Computed properties of Ta2Mn2FeAl (Cmcm)

Ta2Mn2FeAl was modelled from Nb2Mn3Al (P63/mmc) by replacing 33.3% of the Mn by Fe in an ordered pattern, then replacing Nb by Ta.

Method
We optimised the atoms and lattice with plane-wave PBEsol in our DFT code, keeping the symmetry. We then ran the hybrid HSE06 (our DFT code) and r2SCAN (VASP) on the result. For comparison we relaxed it with the machine-learned potential PET-OMat-S.

Computing times, on virtual CPUs of a shared AMD EPYC server
Method | k-points | One run
PBEsol (our DFT code) | 8×8×4 | 2.3 min on 1 CPU
r2SCAN (VASP) | 8×8×4 | not given
MS0 (VASP) | 8×8×4 | not given
HSE06 (our DFT code) | 8×8×4 | 94 s on 16 CPUs
HISS (our DFT code) | 8×8×4 | 2.1 min on 16 CPUs
PET-OMat-S | n/a | under 1 s on 1 CPU
PBEsol+DMFT (w2dynamics) | 8×8×4 | not given
One run is the wall time to compute the 12-atom cell from scratch, at fixed geometry with those k-points, plus any analysis of its bands, orbitals and charges, which differs between methods. DMFT's k-points and times are for primitive cells, which can have fewer atoms, and one run covers its bands and all the iterations of its loop.

The formation energy's elemental references include antiferromagnetic fcc Mn. HSE06 tends to make a metal's bands too wide and its moments too large, so a GGA is often nearer to measurement. The density of states is a broadened average over interpolated bands, and can be 20% or more from the value at the Fermi level itself. Bulk Ta2Mn2FeAl was computed with parallel spins. At its relaxed geometry under PBEsol, the lower of two antiparallel starts ends within 15 meV per magnetic atom, so the true order is left open.

Structure
{"space_group": "Cmcm (No. 63)", "abc_angstrom": [4.802, 8.398, 7.894], "angles": [90, 90, 90], "sites": [["Al", "4a", 0, 0, 0], ["Fe", "4c", 0, 0.1701, 0.75], ["Mn", "8g", 0.2619, 0.0878, 0.25], ["Ta", "8f", 0, 0.3334, 0.0648]]}

Properties
Property | PBEsol | HSE06 | PET-OMat-S | r2SCAN
Formation energy (eV/atom) | −0.318 | n/a | −0.310 | n/a
Spin moment per atom (μB) | 0.48 | 0.92 | n/a | 0.59
Volume per atom (Å³) | 13.26 | n/a | 13.63 | n/a
Bulk modulus (GPa) | 232 | n/a | 184 | n/a
Density of states within 0.4 eV of E_F (states/eV per atom) | 0.90 | 0.48 | n/a | 0.70
Shear modulus (GPa) | 117 | n/a | 80 | n/a

It has no band gap in PBEsol, and the states at the Fermi level are mainly Mn d and Ta d. It has none in HSE06 or HISS either. Dynamical mean-field theory (PBEsol+DMFT in w2dynamics; U = 6.6 eV and J = 0.82 eV on Fe d; U = 6 eV and J = 0.76 eV on Mn d) describes the paramagnet at 600 K. Such results depend on U and J. The paramagnet is a metal whose quasiparticles are damped, so its mass enhancement is rough. It has a mass enhancement of 2.2 and unscreened d moments of up to 1.0 μB.

Stability
At 0 K, PBEsol finds no imaginary vibration at the zone centre.